Relaxed structures: Ti3Ta2C4

In Ti3Ta2C4, one Ta atom in 6 was replaced by Nb, Mo or Pb. All runs used one cell of 27 atoms, in which the atoms and the lattice relaxed.

Ti3Ta2C4 (C2/m), relaxed in PBEsol:
{"group": "C2/m", "cell": {"a": 10.129, "b": 3.085, "c": 7.468, "beta": 119.17}, "sites": [["C", "4i", 0.1017, 0.5, 0.8996], ["C", "4i", 0.1999, 0, 0.2986], ["Ta", "4i", 0.1027, 0.5, 0.3901], ["Ti", "2a", 0, 0, 0], ["Ti", "4i", 0.206, 0, 0.8118]]}

Ti3Ta2C4 (C2/m), relaxed in r2SCAN+SOC:
{"group": "C2/m", "cell": {"a": 10.201, "b": 3.107, "c": 7.526, "beta": 119.37}, "sites": [["C", "4i", 0.1016, 0.5, 0.8991], ["C", "4i", 0.1995, 0, 0.2992], ["Ta", "4i", 0.1029, 0.5, 0.3897], ["Ti", "2a", 0, 0, 0], ["Ti", "4i", 0.2063, 0, 0.8118]]}

Nb substituting for Ta in Ti3Ta2C4 (C2/m), 1 in 6, relaxed in r2SCAN:
27
Lattice="-5.1048 -4.6615 0.0024 -5.1048 4.6615 0.0024 3.6888 0 -6.5673" pbc="T T T"
C -2.825 -3.107 -5.9
C -2.824 0 -5.903
C -2.825 3.107 -5.9
Ti -4.216 -1.553 -5.332
Ti 0.891 0 -5.327
Ti -4.216 1.553 -5.332
C -0.482 -1.554 -4.6
C -5.592 0 -4.608
C -0.482 1.554 -4.6
Ta -1.799 -3.108 -4.008
Ta -1.8 0 -4.01
Ta -1.799 3.108 -4.008
Ta -4.721 -3.106 -2.553
Nb -4.714 0 -2.557
Ta -4.721 3.106 -2.553
C -6.044 -1.562 -1.96
C -0.934 0 -1.965
C -6.044 1.562 -1.96
Ti -2.306 -1.553 -1.23
Ti -7.406 0 -1.235
Ti -2.306 1.553 -1.23
C -3.697 -3.107 -0.661
C -3.691 0 -0.65
C -3.697 3.107 -0.661
Ti -5.104 -1.553 0
Ti -0.001 0 -0.002
Ti -5.104 1.553 0

Nb substituting for Ta in Ti3Ta2C4 (C2/m), 1 in 6, relaxed in PBEsol:
27
Lattice="-5.0649 -4.6284 -0.0062 -5.0649 4.6284 -0.0062 3.649 0 -6.5214" pbc="T T T"
C -2.812 -3.085 -5.872
C -2.811 0 -5.875
C -2.812 3.085 -5.872
Ti -4.189 -1.542 -5.305
Ti 0.877 0 -5.294
Ti -4.189 1.542 -5.305
C -0.479 -1.543 -4.577
C -5.547 0 -4.591
C -0.479 1.543 -4.577
Ta -1.795 -3.086 -3.983
Ta -1.796 0 -3.985
Ta -1.795 3.086 -3.983
Nb -4.682 0 -2.551
Ta -4.685 -3.085 -2.549
Ta -4.685 3.085 -2.549
C -6.006 -1.549 -1.955
C -0.938 0 -1.951
C -6.006 1.549 -1.955
Ti -2.292 -1.542 -1.228
Ti -7.354 0 -1.24
Ti -2.292 1.542 -1.228
C -3.67 -3.085 -0.66
C -3.665 0 -0.653
C -3.67 3.085 -0.66
Ti -5.065 -1.542 -0.008
Ti -0.001 0 -0.002
Ti -5.065 1.542 -0.008

Nb substituting for Ta in Ti3Ta2C4 (C2/m), 1 in 6, relaxed in r2SCAN+SOC:
27
Lattice="-5.1021 -4.6609 0.0018 -5.1021 4.6609 0.0018 3.6861 0 -6.5656" pbc="T T T"
C -2.824 -3.106 -5.899
C -2.823 0 -5.902
C -2.824 3.106 -5.899
Ti -4.215 -1.553 -5.331
Ti 0.89 0 -5.325
Ti -4.215 1.553 -5.331
C -0.483 -1.554 -4.599
C -5.591 0 -4.608
C -0.483 1.554 -4.599
Ta -1.799 -3.107 -4.006
Ta -1.8 0 -4.008
Ta -1.799 3.107 -4.006
Ta -4.719 -3.107 -2.554
Nb -4.711 0 -2.558
Ta -4.719 3.107 -2.554
C -6.041 -1.562 -1.961
C -0.933 0 -1.965
C -6.041 1.562 -1.961
Ti -2.304 -1.553 -1.231
Ti -7.402 0 -1.236
Ti -2.304 1.553 -1.231
C -3.695 -3.106 -0.662
C -3.688 0 -0.65
C -3.695 3.106 -0.662
Ti -5.102 -1.553 0
Ti -0.001 0 -0.002
Ti -5.102 1.553 0

Mo substituting for Ta in Ti3Ta2C4 (C2/m), 1 in 6, relaxed in r2SCAN:
27
Lattice="-5.0946 -4.6469 0.0082 -5.0946 4.6469 0.0082 3.6891 0 -6.5468" pbc="T T T"
Ti -6.493 0 -6.529
C -2.813 -3.098 -5.877
C -2.812 0 -5.879
C -2.813 3.098 -5.877
Ti -4.198 -1.552 -5.293
Ti 0.879 0 -5.324
Ti -4.198 1.552 -5.293
C -0.482 -1.548 -4.581
C -5.556 0 -4.569
C -0.482 1.548 -4.581
Ta -1.788 -3.108 -3.986
Ta -1.815 0 -3.975
Ta -1.788 3.108 -3.986
Ta -4.695 -3.086 -2.544
Mo -4.732 0 -2.523
Ta -4.695 3.086 -2.544
C -0.922 0 -1.958
C -6.028 -1.554 -1.943
C -6.028 1.554 -1.943
Ti -2.296 -1.555 -1.239
Ti -7.379 0 -1.228
Ti -2.296 1.555 -1.239
C -3.694 0 -0.674
C -3.691 -3.094 -0.649
C -3.691 3.094 -0.649
Ti -5.095 -1.547 0.002
Ti -5.095 1.547 0.002

Mo substituting for Ta in Ti3Ta2C4 (C2/m), 1 in 6, relaxed in PBEsol:
27
Lattice="-5.0568 -4.6133 -0.0001 -5.0568 4.6133 -0.0001 3.6511 0 -6.5006" pbc="T T T"
Ti -6.455 0 -6.499
C -2.8 -3.075 -5.849
C -2.801 0 -5.85
C -2.8 3.075 -5.849
Ti -4.173 -1.541 -5.265
Ti 0.866 0 -5.29
Ti -4.173 1.541 -5.265
C -0.479 -1.537 -4.559
C -0.479 1.537 -4.559
C -5.512 0 -4.548
Ta -1.786 -3.085 -3.961
Ta -1.786 3.085 -3.961
Ta -1.811 0 -3.95
Ta -4.659 -3.065 -2.541
Mo -4.706 0 -2.516
Ta -4.659 3.065 -2.541
C -5.99 -1.539 -1.938
C -0.924 0 -1.943
C -5.99 1.539 -1.938
Ti -2.282 -1.543 -1.237
Ti -7.332 0 -1.231
Ti -2.282 1.543 -1.237
C -3.669 0 -0.679
C -3.664 -3.072 -0.648
C -3.664 3.072 -0.648
Ti -5.057 -1.536 -0.006
Ti -5.057 1.536 -0.006

Mo substituting for Ta in Ti3Ta2C4 (C2/m), 1 in 6, relaxed in r2SCAN+SOC:
27
Lattice="-5.0939 -4.6448 0.009 -5.0939 4.6448 0.009 3.6895 0 -6.5464" pbc="T T T"
Ti -6.491 0 -6.528
C -2.811 -3.096 -5.875
C -2.811 0 -5.877
C -2.811 3.096 -5.875
Ti -4.197 -1.551 -5.291
Ti 0.88 0 -5.323
Ti -4.197 1.551 -5.291
C -0.481 -1.548 -4.58
C -5.554 0 -4.567
C -0.481 1.548 -4.58
Ta -1.787 -3.106 -3.984
Ta -1.814 0 -3.973
Ta -1.787 3.106 -3.984
Ta -4.693 -3.085 -2.544
Mo -4.73 0 -2.523
Ta -4.693 3.085 -2.544
C -0.921 0 -1.958
C -6.027 -1.554 -1.942
C -6.027 1.554 -1.942
Ti -2.295 -1.554 -1.239
Ti -7.377 0 -1.227
Ti -2.295 1.554 -1.239
C -3.693 0 -0.672
C -3.69 -3.093 -0.649
C -3.69 3.093 -0.649
Ti -5.094 -1.546 0.002
Ti -5.094 1.546 0.002

Pb substituting for Ta in Ti3Ta2C4 (C2/m), 1 in 6, relaxed in r2SCAN:
27
Lattice="-5.1375 -4.6493 -0.0232 -5.1375 4.6493 -0.0232 3.6793 0 -6.6567" pbc="T T T"
Ti -1.469 -1.538 -6.661
Ti -1.469 1.538 -6.661
C -2.885 -3.093 -5.992
C -2.875 0 -6.029
C -2.885 3.093 -5.992
Ti -4.318 -1.543 -5.48
Ti -4.318 1.543 -5.48
Ti 0.877 0 -5.368
C -5.742 0 -4.825
C -0.511 -1.577 -4.662
C -0.511 1.577 -4.662
Ta -1.861 -3.131 -4.081
Ta -1.784 0 -4.121
Ta -1.861 3.131 -4.081
Pb -4.304 0 -2.816
Ta -4.823 -3.062 -2.595
Ta -4.823 3.062 -2.595
C -6.13 -1.582 -2.021
C -0.978 0 -2
C -6.13 1.582 -2.021
Ti -7.422 0 -1.31
Ti -2.332 -1.548 -1.181
Ti -2.332 1.548 -1.181
C -3.741 -3.087 -0.71
C -3.741 3.087 -0.71
C -3.677 0 -0.528
Ti -0.022 0 -0.033

Pb substituting for Ta in Ti3Ta2C4 (C2/m), 1 in 6, relaxed in PBEsol:
27
Lattice="-5.1004 -4.6137 -0.0269 -5.1004 4.6137 -0.0269 3.6476 0 -6.6088" pbc="T T T"
Ti -1.463 -1.53 -6.619
Ti -1.463 1.53 -6.619
C -2.867 -3.069 -5.955
C -2.857 0 -5.991
C -2.867 3.069 -5.955
Ti -4.286 -1.529 -5.442
Ti -4.286 1.529 -5.442
Ti 0.869 0 -5.33
C -5.696 0 -4.796
C -0.502 -1.565 -4.637
C -0.502 1.565 -4.637
Ta -1.854 -3.104 -4.051
Ta -1.774 0 -4.092
Ta -1.854 3.104 -4.051
Pb -4.283 0 -2.799
Ta -4.783 -3.042 -2.587
Ta -4.783 3.042 -2.587
C -6.093 -1.567 -2.008
C -0.98 0 -1.985
C -6.093 1.567 -2.008
Ti -7.38 0 -1.303
Ti -2.318 -1.536 -1.182
Ti -2.318 1.536 -1.182
C -3.716 -3.065 -0.703
C -3.716 3.065 -0.703
C -3.654 0 -0.528
Ti -0.025 0 -0.034

Pb substituting for Ta in Ti3Ta2C4 (C2/m), 1 in 6, relaxed in r2SCAN+SOC:
27
Lattice="-5.1404 -4.6468 -0.0193 -5.1404 4.6468 -0.0193 3.6864 0 -6.6528" pbc="T T T"
Ti -1.467 -1.538 -6.655
Ti -1.467 1.538 -6.655
C -2.882 -3.091 -5.982
C -2.871 0 -6.02
C -2.882 3.091 -5.982
Ti -4.316 -1.54 -5.468
Ti -4.316 1.54 -5.468
Ti 0.884 0 -5.364
C -5.741 0 -4.813
C -0.507 -1.577 -4.657
C -0.507 1.577 -4.657
Ta -1.858 -3.131 -4.074
Ta -1.775 0 -4.117
Ta -1.858 3.131 -4.074
Pb -4.284 0 -2.814
Ta -4.827 -3.057 -2.589
Ta -4.827 3.057 -2.589
C -6.137 -1.582 -2.014
C -0.977 0 -1.998
C -6.137 1.582 -2.014
Ti -7.43 0 -1.304
Ti -2.334 -1.546 -1.179
Ti -2.334 1.546 -1.179
C -3.744 -3.085 -0.705
C -3.744 3.085 -0.705
C -3.681 0 -0.527
Ti -0.022 0 -0.034
